Relaxed structures: In2AlAs3

The Al and In atoms of In2AlAs3 were arranged in different patterns on the sites that they share. All patterns used one cell of 12 atoms with 6 of these sites, and the atoms and the lattice relaxed.

In2AlAs3 (Cc), relaxed in PBE (VASP):
{"group": "Cc", "cell": {"a": 7.376, "b": 12.795, "c": 7.371, "beta": 109.35}, "sites": [["Al", "4a", 0.2084, 0.4199, 0.8762], ["As", "4a", 0.0656, 0.0845, 0.4919], ["As", "4a", 0.0892, 0.2605, 0.9929], ["As", "4a", 0.0939, 0.426, 0.5155], ["In", "4a", 0.2077, 0.254, 0.3752], ["In", "4a", 0.2084, 0.0841, 0.875]]}
